Relaxed structures: GeBi2Sb2Te7

Biaxial strain was applied to GeBi2Sb2Te7 in the (0001) plane. Positive strain is tensile. The atoms and the rest of the lattice relaxed, so that the only stress is the imposed one.

GeBi2Sb2Te7 (P3m1), -1% biaxial strain in the (0001) plane, relaxed in rev-vdW-DF2 (VASP):
{"group": "P3m1", "cell": {"a": 4.304, "c": 24.08}, "sites": [["Bi", "1b", "1/3", "2/3", 0.5818], ["Bi", "1b", "1/3", "2/3", 0.846], ["Ge", "1a", 0, 0, 0.0039], ["Sb", "1c", "2/3", "1/3", 0.1568], ["Sb", "1c", "2/3", "1/3", 0.4123], ["Te", "1a", 0, 0, 0.2282], ["Te", "1a", 0, 0, 0.4946], ["Te", "1a", 0, 0, 0.7715], ["Te", "1b", "1/3", "2/3", 0.0736], ["Te", "1b", "1/3", "2/3", 0.3408], ["Te", "1c", "2/3", "1/3", 0.6565], ["Te", "1c", "2/3", "1/3", 0.934]]}

GeBi2Sb2Te7 (P3m1), +1% biaxial strain in the (0001) plane, relaxed in rev-vdW-DF2 (VASP):
{"group": "P3m1", "cell": {"a": 4.39, "c": 23.558}, "sites": [["Bi", "1b", "1/3", "2/3", 0.582], ["Bi", "1b", "1/3", "2/3", 0.8453], ["Ge", "1a", 0, 0, 0.004], ["Sb", "1c", "2/3", "1/3", 0.1576], ["Sb", "1c", "2/3", "1/3", 0.4119], ["Te", "1a", 0, 0, 0.229], ["Te", "1a", 0, 0, 0.4946], ["Te", "1a", 0, 0, 0.7708], ["Te", "1b", "1/3", "2/3", 0.074], ["Te", "1b", "1/3", "2/3", 0.3404], ["Te", "1c", "2/3", "1/3", 0.6567], ["Te", "1c", "2/3", "1/3", 0.9336]]}

GeBi2Sb2Te7 (P3m1), +2% biaxial strain in the (0001) plane, relaxed in rev-vdW-DF2 (VASP):
{"group": "P3m1", "cell": {"a": 4.434, "c": 23.303}, "sites": [["Bi", "1b", "1/3", "2/3", 0.5821], ["Bi", "1b", "1/3", "2/3", 0.8451], ["Ge", "1a", 0, 0, 0.004], ["Sb", "1c", "2/3", "1/3", 0.1579], ["Sb", "1c", "2/3", "1/3", 0.4117], ["Te", "1a", 0, 0, 0.2293], ["Te", "1a", 0, 0, 0.4945], ["Te", "1a", 0, 0, 0.7706], ["Te", "1b", "1/3", "2/3", 0.0742], ["Te", "1b", "1/3", "2/3", 0.3403], ["Te", "1c", "2/3", "1/3", 0.6568], ["Te", "1c", "2/3", "1/3", 0.9334]]}

GeBi2Sb2Te7 (P3m1), +2% biaxial strain in the (0001) plane, other dimensions held, relaxed in rev-vdW-DF2 (VASP):
{"group": "P3m1", "cell": {"a": 4.434, "c": 23.82}, "sites": [["Bi", "1b", "1/3", "2/3", 0.5808], ["Bi", "1b", "1/3", "2/3", 0.8469], ["Ge", "1a", 0, 0, 0.0042], ["Sb", "1c", "2/3", "1/3", 0.1567], ["Sb", "1c", "2/3", "1/3", 0.4123], ["Te", "1a", 0, 0, 0.2269], ["Te", "1a", 0, 0, 0.4942], ["Te", "1a", 0, 0, 0.7737], ["Te", "1b", "1/3", "2/3", 0.0738], ["Te", "1b", "1/3", "2/3", 0.342], ["Te", "1c", "2/3", "1/3", 0.6542], ["Te", "1c", "2/3", "1/3", 0.9343]]}
